Relaxed structures: TiSnPtS6

Biaxial strain was applied to TiSnPtS6 in the (0001) plane. Positive strain is tensile. The atoms and the rest of the lattice relaxed, so that the only stress is the imposed one.

TiSnPtS6 (R3), relaxed in LDA (VASP):
{"group": "R3", "cell": {"a": 6.071, "c": 16.59}, "sites": [["Pt", "3a", 0, 0, 0.6671], ["S", "9b", 0.0006, 0.3639, 0.4165], ["S", "9b", 0.0025, 0.6811, 0.5839], ["Sn", "3a", 0, 0, 0.3444], ["Ti", "3a", 0, 0, 0.9872]]}

TiSnPtS6 (R3), relaxed in HSE06+D3(BJ) (our DFT code):
{"group": "R3", "cell": {"a": 6.052, "c": 16.633}, "sites": [["Pt", "3a", 0, 0, 0.6668], ["S", "9b", 0.0049, 0.3561, 0.4162], ["S", "9b", 0.0083, 0.6842, 0.5839], ["Sn", "3a", 0, 0, 0.3364], ["Ti", "3a", 0, 0, 0.9967]]}

TiSnPtS6 (R3), relaxed in vdW-DF-C09 (SIESTA):
{"group": "R3", "cell": {"a": 6.132, "c": 16.674}, "sites": [["Pt", "3a", 0, 0, 0.3329], ["S", "9b", 0.0166, 0.673, 0.0844], ["S", "9b", 0.0302, 0.3341, 0.9153], ["Sn", "3a", 0, 0, 0.6573], ["Ti", "3a", 0, 0, 0.0109]]}

TiSnPtS6 (R3), -2.4% biaxial strain in the (0001) plane, relaxed in r2SCAN+D3(BJ) (our DFT code):
{"group": "R3", "cell": {"a": 5.977, "c": 17.686}, "sites": [["Pt", "3a", 0, 0, 0.3331], ["S", "9b", 0.014, 0.6713, 0.0804], ["S", "9b", 0.0245, 0.3365, 0.9194], ["Sn", "3a", 0, 0, 0.6606], ["Ti", "3a", 0, 0, 0.0069]]}

TiSnPtS6 (R3), -2.4% biaxial strain in the (0001) plane, relaxed in rVV10 (our DFT code):
{"group": "R3", "cell": {"a": 6.093, "c": 17.543}, "sites": [["Pt", "3a", 0, 0, 0.3329], ["S", "9b", 0.0007, 0.3626, 0.5844], ["S", "9b", 0.012, 0.6698, 0.0819], ["Sn", "3a", 0, 0, 0.6559], ["Ti", "3a", 0, 0, 0.0121]]}

TiSnPtS6 (R3), -2.4% biaxial strain in the (0001) plane, relaxed in LDA (VASP):
{"group": "R3", "cell": {"a": 5.925, "c": 17.094}, "sites": [["Pt", "3a", 0, 0, 0.6669], ["S", "9b", 0.0002, 0.6775, 0.5836], ["S", "9b", 0.0319, 0.3341, 0.75], ["Sn", "3a", 0, 0, 0.3447], ["Ti", "3a", 0, 0, 0.9877]]}

TiSnPtS6 (R3), -2.4% biaxial strain in the (0001) plane, relaxed in HSE06+D3(BJ) (our DFT code):
{"group": "R3", "cell": {"a": 5.907, "c": 17.037}, "sites": [["Pt", "3a", 0, 0, 0.6667], ["S", "9b", 0.0038, 0.3555, 0.4167], ["S", "9b", 0.0076, 0.6586, 0.2499], ["Sn", "3a", 0, 0, 0.3366], ["Ti", "3a", 0, 0, 0.9967]]}

TiSnPtS6 (R3), -1.2% biaxial strain in the (0001) plane, relaxed in r2SCAN+D3(BJ) (our DFT code):
{"group": "R3", "cell": {"a": 6.051, "c": 17.48}, "sites": [["Pt", "3a", 0, 0, 0.333], ["S", "9b", 0.015, 0.6715, 0.0801], ["S", "9b", 0.025, 0.3371, 0.9196], ["Sn", "3a", 0, 0, 0.6605], ["Ti", "3a", 0, 0, 0.0073]]}

TiSnPtS6 (R3), -1.2% biaxial strain in the (0001) plane, relaxed in rVV10 (our DFT code):
{"group": "R3", "cell": {"a": 6.168, "c": 17.32}, "sites": [["Pt", "3a", 0, 0, 0.3328], ["S", "9b", 0, 0.362, 0.5846], ["S", "9b", 0.0136, 0.6708, 0.0817], ["Sn", "3a", 0, 0, 0.6558], ["Ti", "3a", 0, 0, 0.0125]]}

TiSnPtS6 (R3), -1.2% biaxial strain in the (0001) plane, relaxed in LDA (VASP):
{"group": "R3", "cell": {"a": 5.998, "c": 16.847}, "sites": [["Pt", "3a", 0, 0, 0.667], ["S", "9b", 0.0012, 0.6792, 0.5838], ["S", "9b", 0.0311, 0.3335, 0.7499], ["Sn", "3a", 0, 0, 0.3447], ["Ti", "3a", 0, 0, 0.9874]]}

TiSnPtS6 (R3), -1.2% biaxial strain in the (0001) plane, relaxed in HSE06+D3(BJ) (our DFT code):
{"group": "R3", "cell": {"a": 5.979, "c": 16.842}, "sites": [["Pt", "3a", 0, 0, 0.6667], ["S", "9b", 0.0043, 0.3559, 0.4164], ["S", "9b", 0.008, 0.6831, 0.5836], ["Sn", "3a", 0, 0, 0.3367], ["Ti", "3a", 0, 0, 0.9965]]}

TiSnPtS6 (R3), +1.2% biaxial strain in the (0001) plane, relaxed in r2SCAN+D3(BJ) (our DFT code) (doubtful: the cells may differ in a second way, such as a distortion that only some of them made, so their differences needn't come from the stated change):
{"group": "R3", "cell": {"a": 6.198, "c": 17.064}, "sites": [["Pt", "3a", 0, 0, 0.3336], ["S", "9b", 0.0196, 0.3423, 0.9204], ["S", "9b", 0.0232, 0.6819, 0.08], ["Sn", "3a", 0, 0, 0.6704], ["Ti", "3a", 0, 0, 0.9948]]}

TiSnPtS6 (R3), +1.2% biaxial strain in the (0001) plane, relaxed in rVV10 (our DFT code) (doubtful: the cells may differ in a second way, such as a distortion that only some of them made, so their differences needn't come from the stated change):
{"group": "R3", "cell": {"a": 6.318, "c": 16.823}, "sites": [["Pt", "3a", 0, 0, 0.3337], ["S", "9b", 0.0187, 0.3409, 0.9184], ["S", "9b", 0.0271, 0.6886, 0.0823], ["Sn", "3a", 0, 0, 0.6756], ["Ti", "3a", 0, 0, 0.9885]]}

TiSnPtS6 (R3), +1.2% biaxial strain in the (0001) plane, relaxed in LDA (VASP) (doubtful: the cells may differ in a second way, such as a distortion that only some of them made, so their differences needn't come from the stated change):
{"group": "R3", "cell": {"a": 6.144, "c": 16.242}, "sites": [["Pt", "3a", 0, 0, 0.6663], ["S", "9b", 0.0054, 0.644, 0.2495], ["S", "9b", 0.0094, 0.3523, 0.4165], ["Sn", "3a", 0, 0, 0.325], ["Ti", "3a", 0, 0, 0.0109]]}

TiSnPtS6 (R3), +1.2% biaxial strain in the (0001) plane, relaxed in HSE06+D3(BJ) (our DFT code):
{"group": "R3", "cell": {"a": 6.125, "c": 16.43}, "sites": [["Pt", "3a", 0, 0, 0.3332], ["S", "9b", 0.0187, 0.6755, 0.0826], ["S", "9b", 0.0228, 0.3389, 0.9174], ["Sn", "3a", 0, 0, 0.6641], ["Ti", "3a", 0, 0, 0.0028]]}

TiSnPtS6 (R3), +2.4% biaxial strain in the (0001) plane, relaxed in r2SCAN+D3(BJ) (our DFT code) (doubtful):
{"group": "R3", "cell": {"a": 6.271, "c": 16.832}, "sites": [["Pt", "3a", 0, 0, 0.3336], ["S", "9b", 0.0203, 0.3427, 0.9207], ["S", "9b", 0.024, 0.6817, 0.0799], ["Sn", "3a", 0, 0, 0.6711], ["Ti", "3a", 0, 0, 0.9936]]}

TiSnPtS6 (R3), +2.4% biaxial strain in the (0001) plane, relaxed in rVV10 (our DFT code) (doubtful: the cells may differ in a second way, such as a distortion that only some of them made, so their differences needn't come from the stated change):
{"group": "R3", "cell": {"a": 6.393, "c": 16.558}, "sites": [["Pt", "3a", 0, 0, 0.6663], ["S", "9b", 0.0067, 0.6461, 0.2509], ["S", "9b", 0.0075, 0.3538, 0.4149], ["Sn", "3a", 0, 0, 0.3245], ["Ti", "3a", 0, 0, 0.0118]]}

TiSnPtS6 (R3), +2.4% biaxial strain in the (0001) plane, relaxed in LDA (VASP) (doubtful: the cells may differ in a second way, such as a distortion that only some of them made, so their differences needn't come from the stated change):
{"group": "R3", "cell": {"a": 6.217, "c": 15.919}, "sites": [["Pt", "3a", 0, 0, 0.6664], ["S", "9b", 0.007, 0.6457, 0.2491], ["S", "9b", 0.0092, 0.3542, 0.4167], ["Sn", "3a", 0, 0, 0.3254], ["Ti", "3a", 0, 0, 0.0108]]}

TiSnPtS6 (R3), +2.4% biaxial strain in the (0001) plane, relaxed in HSE06+D3(BJ) (our DFT code):
{"group": "R3", "cell": {"a": 6.197, "c": 16.216}, "sites": [["Pt", "3a", 0, 0, 0.3331], ["S", "9b", 0.0198, 0.6758, 0.0823], ["S", "9b", 0.0229, 0.3395, 0.9177], ["Sn", "3a", 0, 0, 0.6646], ["Ti", "3a", 0, 0, 0.0023]]}

TiSnPtS6 (R3), +2.4% biaxial strain in the (0001) plane, relaxed in vdW-DF-C09 (SIESTA) (doubtful: the cells may differ in a second way, such as a distortion that only some of them made, so their differences needn't come from the stated change):
{"group": "R3", "cell": {"a": 6.279, "c": 16.124}, "sites": [["Pt", "3a", 0, 0, 0.6664], ["S", "9b", 0.0071, 0.6459, 0.2481], ["S", "9b", 0.0073, 0.3559, 0.4179], ["Sn", "3a", 0, 0, 0.327], ["Ti", "3a", 0, 0, 0.0089]]}

TiSnPtS6 (R3), +2.4% biaxial strain in the (0001) plane, other dimensions held, relaxed in r2SCAN+D3(BJ) (our DFT code) (doubtful: the cells may differ in a second way, such as a distortion that only some of them made, so their differences needn't come from the stated change):
{"group": "R3", "cell": {"a": 6.271, "c": 17.276}, "sites": [["Pt", "3a", 0, 0, 0.3337], ["S", "9b", 0.0199, 0.3434, 0.9225], ["S", "9b", 0.0247, 0.6829, 0.0781], ["Sn", "3a", 0, 0, 0.6717], ["Ti", "3a", 0, 0, 0.9929]]}

TiSnPtS6 (R3), +2.4% biaxial strain in the (0001) plane, other dimensions held, relaxed in rVV10 (our DFT code) (doubtful: the cells may differ in a second way, such as a distortion that only some of them made, so their differences needn't come from the stated change):
{"group": "R3", "cell": {"a": 6.393, "c": 17.09}, "sites": [["Pt", "3a", 0, 0, 0.6663], ["S", "9b", 0.0062, 0.6448, 0.2532], ["S", "9b", 0.0083, 0.3534, 0.4127], ["Sn", "3a", 0, 0, 0.3239], ["Ti", "3a", 0, 0, 0.0123]]}

TiSnPtS6 (R3), +2.4% biaxial strain in the (0001) plane, other dimensions held, relaxed in LDA (VASP) (doubtful: the cells may differ in a second way, such as a distortion that only some of them made, so their differences needn't come from the stated change):
{"group": "R3", "cell": {"a": 6.217, "c": 16.598}, "sites": [["Pt", "3a", 0, 0, 0.6663], ["S", "9b", 0.0058, 0.6428, 0.2524], ["S", "9b", 0.0086, 0.3223, 0.7467], ["Sn", "3a", 0, 0, 0.3239], ["Ti", "3a", 0, 0, 0.0125]]}

TiSnPtS6 (R3), +2.4% biaxial strain in the (0001) plane, other dimensions held, relaxed in HSE06+D3(BJ) (our DFT code):
{"group": "R3", "cell": {"a": 6.197, "c": 16.635}, "sites": [["Pt", "3a", 0, 0, 0.3332], ["S", "9b", 0.02, 0.6762, 0.0805], ["S", "9b", 0.0231, 0.3401, 0.9194], ["Sn", "3a", 0, 0, 0.6645], ["Ti", "3a", 0, 0, 0.0024]]}
